Relaxed structures: Mg2CdZnTe4

Biaxial strain was applied to Mg2CdZnTe4 in the (110) plane. Positive strain is tensile. Indices refer to the conventional cell of the ordered crystal (P-4m2). The atoms and the rest of the lattice relaxed, so that the only stress is the imposed one.

Mg2CdZnTe4 (P-4m2), relaxed in LDA+U (our DFT code):
{"group": "P-4m2", "cell": {"a": 4.442, "c": 12.62}, "sites": [["Cd", "1d", 0, 0, 0.5], ["Mg", "2f", 0.5, 0.5, 0.2418], ["Te", "2g", 0, 0.5, 0.1132], ["Te", "2g", 0, 0.5, 0.6307], ["Zn", "1a", 0, 0, 0]]}

Mg2CdZnTe4 (P-4m2), relaxed in WC (SIESTA):
{"group": "P-4m2", "cell": {"a": 4.521, "c": 12.795}, "sites": [["Cd", "1d", 0, 0, 0.5], ["Mg", "2f", 0.5, 0.5, 0.2418], ["Te", "2g", 0, 0.5, 0.1131], ["Te", "2g", 0, 0.5, 0.6305], ["Zn", "1a", 0, 0, 0]]}

Mg2CdZnTe4 (P-4m2), +1% biaxial strain in the (110) plane, relaxed in r2SCAN (our DFT code):
{"group": "C222", "cell": {"a": 6.31, "b": 6.457, "c": 12.976}, "sites": [["Cd", "2d", 0, 0, 0.5], ["Mg", "4j", 0, 0.5, 0.2411], ["Te", "4k", 0.25, 0.25, 0.1134], ["Te", "4k", 0.25, 0.25, 0.6322], ["Zn", "2a", 0, 0, 0]]}

Mg2CdZnTe4 (P-4m2), +1% biaxial strain in the (110) plane, relaxed in PBEsol (VASP):
{"group": "C222", "cell": {"a": 6.267, "b": 6.416, "c": 12.896}, "sites": [["Cd", "2d", 0, 0, 0.5], ["Mg", "4j", 0, 0.5, 0.2414], ["Te", "4k", 0.25, 0.25, 0.1127], ["Te", "4k", 0.25, 0.25, 0.6311], ["Zn", "2a", 0, 0, 0]]}

Mg2CdZnTe4 (P-4m2), +1% biaxial strain in the (110) plane, relaxed in LDA+U (our DFT code):
{"group": "C222", "cell": {"a": 6.196, "b": 6.345, "c": 12.748}, "sites": [["Cd", "2d", 0, 0, 0.5], ["Mg", "4j", 0, 0.5, 0.2418], ["Te", "4k", 0.25, 0.25, 0.1131], ["Te", "4k", 0.25, 0.25, 0.6305], ["Zn", "2a", 0, 0, 0]]}

Mg2CdZnTe4 (P-4m2), +1% biaxial strain in the (110) plane, relaxed in WC (SIESTA):
{"group": "C222", "cell": {"a": 6.303, "b": 6.457, "c": 12.924}, "sites": [["Cd", "2d", 0, 0, 0.5], ["Mg", "4j", 0, 0.5, 0.2418], ["Te", "4k", 0.25, 0.25, 0.113], ["Te", "4k", 0.25, 0.25, 0.6305], ["Zn", "2a", 0, 0, 0]]}

Mg2CdZnTe4 (P-4m2), +2% biaxial strain in the (110) plane, relaxed in r2SCAN (our DFT code):
{"group": "C222", "cell": {"a": 6.225, "b": 6.521, "c": 13.104}, "sites": [["Cd", "2d", 0, 0, 0.5], ["Mg", "4j", 0, 0.5, 0.2412], ["Te", "4k", 0.25, 0.25, 0.1134], ["Te", "4k", 0.25, 0.25, 0.632], ["Zn", "2a", 0, 0, 0]]}

Mg2CdZnTe4 (P-4m2), +2% biaxial strain in the (110) plane, relaxed in PBEsol (VASP):
{"group": "C222", "cell": {"a": 6.18, "b": 6.48, "c": 13.024}, "sites": [["Cd", "2d", 0, 0, 0.5], ["Mg", "4j", 0, 0.5, 0.2414], ["Te", "4k", 0.25, 0.25, 0.1127], ["Te", "4k", 0.25, 0.25, 0.6309], ["Zn", "2a", 0, 0, 0]]}

Mg2CdZnTe4 (P-4m2), +2% biaxial strain in the (110) plane, relaxed in LDA+U (our DFT code):
{"group": "C222", "cell": {"a": 6.109, "b": 6.408, "c": 12.874}, "sites": [["Cd", "2d", 0, 0, 0.5], ["Mg", "4j", 0, 0.5, 0.2419], ["Te", "4k", 0.25, 0.25, 0.1131], ["Te", "4k", 0.25, 0.25, 0.6303], ["Zn", "2a", 0, 0, 0]]}

Mg2CdZnTe4 (P-4m2), +2% biaxial strain in the (110) plane, relaxed in WC (SIESTA):
{"group": "C222", "cell": {"a": 6.212, "b": 6.521, "c": 13.052}, "sites": [["Cd", "2d", 0, 0, 0.5], ["Mg", "4j", 0, 0.5, 0.2418], ["Te", "4k", 0.25, 0.25, 0.1131], ["Te", "4k", 0.25, 0.25, 0.6303], ["Zn", "2a", 0, 0, 0]]}

Mg2CdZnTe4 (P-4m2), +3% biaxial strain in the (110) plane, relaxed in r2SCAN (our DFT code):
{"group": "C222", "cell": {"a": 6.138, "b": 6.585, "c": 13.232}, "sites": [["Cd", "2d", 0, 0, 0.5], ["Mg", "4j", 0, 0.5, 0.2413], ["Te", "4k", 0.25, 0.25, 0.1134], ["Te", "4k", 0.25, 0.25, 0.6319], ["Zn", "2a", 0, 0, 0]]}

Mg2CdZnTe4 (P-4m2), +3% biaxial strain in the (110) plane, relaxed in PBEsol (VASP):
{"group": "C222", "cell": {"a": 6.089, "b": 6.543, "c": 13.152}, "sites": [["Cd", "2d", 0, 0, 0.5], ["Mg", "4j", 0, 0.5, 0.2415], ["Te", "4k", 0.25, 0.25, 0.1127], ["Te", "4k", 0.25, 0.25, 0.6307], ["Zn", "2a", 0, 0, 0]]}

Mg2CdZnTe4 (P-4m2), +3% biaxial strain in the (110) plane, relaxed in LDA+U (our DFT code):
{"group": "C222", "cell": {"a": 6.019, "b": 6.471, "c": 13.0}, "sites": [["Cd", "2d", 0, 0, 0.5], ["Mg", "4j", 0, 0.5, 0.242], ["Te", "4k", 0.25, 0.25, 0.1131], ["Te", "4k", 0.25, 0.25, 0.6301], ["Zn", "2a", 0, 0, 0]]}

Mg2CdZnTe4 (P-4m2), +3% biaxial strain in the (110) plane, relaxed in WC (SIESTA):
{"group": "C222", "cell": {"a": 6.12, "b": 6.585, "c": 13.18}, "sites": [["Cd", "2d", 0, 0, 0.5], ["Mg", "4j", 0, 0.5, 0.242], ["Te", "4k", 0.25, 0.25, 0.1131], ["Te", "4k", 0.25, 0.25, 0.6302], ["Zn", "2a", 0, 0, 0]]}

Mg2CdZnTe4 (P-4m2), +3% biaxial strain in the (110) plane, other dimensions held, relaxed in r2SCAN (our DFT code):
{"group": "C222", "cell": {"a": 6.393, "b": 6.585, "c": 13.232}, "sites": [["Cd", "2d", 0, 0, 0.5], ["Mg", "4j", 0, 0.5, 0.2413], ["Te", "4k", 0.25, 0.25, 0.1134], ["Te", "4k", 0.25, 0.25, 0.6317], ["Zn", "2a", 0, 0, 0]]}

Mg2CdZnTe4 (P-4m2), +3% biaxial strain in the (110) plane, other dimensions held, relaxed in PBEsol (VASP):
{"group": "C222", "cell": {"a": 6.353, "b": 6.543, "c": 13.152}, "sites": [["Cd", "2d", 0, 0, 0.5], ["Mg", "4j", 0, 0.5, 0.2416], ["Te", "4k", 0.25, 0.25, 0.1127], ["Te", "4k", 0.25, 0.25, 0.6305], ["Zn", "2a", 0, 0, 0]]}

Mg2CdZnTe4 (P-4m2), +3% biaxial strain in the (110) plane, other dimensions held, relaxed in LDA+U (our DFT code):
{"group": "C222", "cell": {"a": 6.282, "b": 6.471, "c": 13.0}, "sites": [["Cd", "2d", 0, 0, 0.5], ["Mg", "4j", 0, 0.5, 0.2421], ["Te", "4k", 0.25, 0.25, 0.113], ["Te", "4k", 0.25, 0.25, 0.6298], ["Zn", "2a", 0, 0, 0]]}

Mg2CdZnTe4 (P-4m2), +3% biaxial strain in the (110) plane, other dimensions held, relaxed in WC (SIESTA):
{"group": "C222", "cell": {"a": 6.393, "b": 6.585, "c": 13.18}, "sites": [["Cd", "2d", 0, 0, 0.5], ["Mg", "4j", 0, 0.5, 0.2419], ["Te", "4k", 0.25, 0.25, 0.1127], ["Te", "4k", 0.25, 0.25, 0.6299], ["Zn", "2a", 0, 0, 0]]}
